Relaxed structures: Zn2GeSiN4

Shear strain was applied to Zn2GeSiN4 between [001] and [010]. The strain is the decrease of the right angle between them, in hundredths of a radian. Indices refer to the conventional cell of the ordered crystal (P21). Only the atoms relaxed in the strained cells.

Zn2GeSiN4 (P21), relaxed in r2SCAN (VASP):
{"group": "P2_1", "cell": {"a": 5.346, "b": 5.101, "c": 6.35, "beta": 90.26}, "sites": [["Ge", "2a", 0.4249, 0.9923, 0.8703], ["N", "2a", 0.0576, 0.1531, 0.4038], ["N", "2a", 0.0911, 0.0945, 0.8478], ["N", "2a", 0.3858, 0.5961, 0.3603], ["N", "2a", 0.4356, 0.6299, 0.888], ["Si", "2a", 0.0739, 0.4963, 0.3788], ["Zn", "2a", 0.0776, 0.4955, 0.8722], ["Zn", "2a", 0.4117, 0.9944, 0.3788]]}

Zn2GeSiN4 (P21), +2.25% shear strain between [001] and [010], relaxed in r2SCAN (VASP):
16
Lattice="-0.0246 -0.0003 -5.3458 -0.0576 -5.1006 0 -6.3498 -0.0712 0.0002" pbc="T T T"
N -2.613 -1.799 -5.04
Si -2.427 -0.05 -4.952
N -5.435 -2.126 -4.856
Zn -5.555 -0.082 -4.93
N -2.359 -4.634 -3.285
Ge -5.567 -2.656 -3.074
Zn -2.443 -2.601 -3.146
N -5.706 -4.504 -3.016
N -0.748 -1.895 -2.327
Ge -0.83 -0.045 -2.271
Zn -3.946 -0.076 -2.201
N -4.1 -2.107 -2.064
N -1.025 -4.634 -0.485
Si -3.975 -2.61 -0.395
Zn -0.836 -2.588 -0.414
N -3.841 -4.36 -0.311

Zn2GeSiN4 (P21), +2.25% shear strain between [001] and [010], relaxed in PBEsol (VASP):
16
Lattice="-0.0247 -0.0003 -5.3447 -0.0574 -5.1021 0 -6.3291 -0.0712 0" pbc="T T T"
N -2.596 -1.806 -5.036
N -5.427 -2.119 -4.86
Zn -5.535 -0.084 -4.923
Si -2.417 -0.05 -4.946
N -2.357 -4.629 -3.276
Zn -2.433 -2.604 -3.153
Ge -5.55 -2.656 -3.078
N -5.681 -4.507 -3.018
N -0.752 -1.897 -2.323
Ge -0.826 -0.044 -2.265
Zn -3.935 -0.082 -2.194
N -4.081 -2.102 -2.072
N -1.012 -4.627 -0.48
Si -3.963 -2.611 -0.399
Zn -0.834 -2.593 -0.421
N -3.838 -4.368 -0.314

Zn2GeSiN4 (P21), +4.5% shear strain between [001] and [010], relaxed in r2SCAN (VASP):
16
Lattice="-0.0246 -0.0006 -5.3458 -0.1152 -5.1006 0 -6.3498 -0.1424 0.0002" pbc="T T T"
N -2.639 -1.83 -5.042
Si -2.426 -0.081 -4.952
N -5.463 -2.183 -4.853
Zn -5.549 -0.14 -4.929
N -2.415 -4.658 -3.288
Ge -5.592 -2.723 -3.073
Zn -2.463 -2.621 -3.147
N -5.759 -4.57 -3.015
N -0.772 -1.901 -2.325
Ge -0.827 -0.05 -2.27
Zn -3.938 -0.125 -2.201
N -4.127 -2.154 -2.065
N -1.083 -4.648 -0.483
Si -4.003 -2.651 -0.396
Zn -0.86 -2.602 -0.413
N -3.896 -4.402 -0.314

Zn2GeSiN4 (P21), +4.5% shear strain between [001] and [010], relaxed in PBEsol (VASP):
16
Lattice="-0.0247 -0.0006 -5.3447 -0.1148 -5.1021 0 -6.3291 -0.1424 0" pbc="T T T"
N -2.621 -1.836 -5.038
N -5.455 -2.176 -4.856
Zn -5.529 -0.14 -4.922
Si -2.416 -0.082 -4.947
N -2.414 -4.652 -3.278
Zn -2.455 -2.625 -3.154
Ge -5.575 -2.722 -3.077
N -5.735 -4.572 -3.017
N -0.777 -1.903 -2.32
Ge -0.824 -0.049 -2.265
Zn -3.927 -0.132 -2.195
N -4.108 -2.149 -2.073
N -1.069 -4.641 -0.479
Si -3.991 -2.651 -0.4
Zn -0.855 -2.607 -0.42
N -3.893 -4.41 -0.318

Zn2GeSiN4 (P21), +6.75% shear strain between [001] and [010], relaxed in r2SCAN (VASP):
16
Lattice="-0.0246 -0.0008 -5.3458 -0.1728 -5.1006 0 -6.3498 -0.2135 0.0002" pbc="T T T"
N -2.663 -1.861 -5.043
Si -2.425 -0.113 -4.953
Zn -5.542 -0.196 -4.929
N -5.49 -2.239 -4.849
N -2.473 -4.682 -3.29
Ge -5.617 -2.789 -3.071
Zn -2.486 -2.644 -3.149
N -5.814 -4.635 -3.015
N -0.797 -1.907 -2.321
Ge -0.826 -0.056 -2.269
Zn -3.933 -0.175 -2.201
N -4.155 -2.201 -2.065
N -1.14 -4.661 -0.482
Si -4.03 -2.691 -0.396
Zn -0.88 -2.616 -0.412
N -3.949 -4.444 -0.319

Zn2GeSiN4 (P21), +6.75% shear strain between [001] and [010], relaxed in PBEsol (VASP):
16
Lattice="-0.0247 -0.0008 -5.3447 -0.1722 -5.1021 0 -6.3291 -0.2136 0" pbc="T T T"
N -2.646 -1.867 -5.038
N -5.483 -2.233 -4.852
Zn -5.524 -0.197 -4.922
Si -2.415 -0.113 -4.948
N -2.471 -4.676 -3.281
Zn -2.476 -2.646 -3.154
Ge -5.6 -2.789 -3.075
N -5.789 -4.638 -3.017
N -0.802 -1.909 -2.317
Ge -0.822 -0.054 -2.265
Zn -3.92 -0.182 -2.196
N -4.136 -2.197 -2.073
N -1.127 -4.655 -0.478
Si -4.018 -2.692 -0.399
Zn -0.876 -2.621 -0.418
N -3.947 -4.452 -0.323
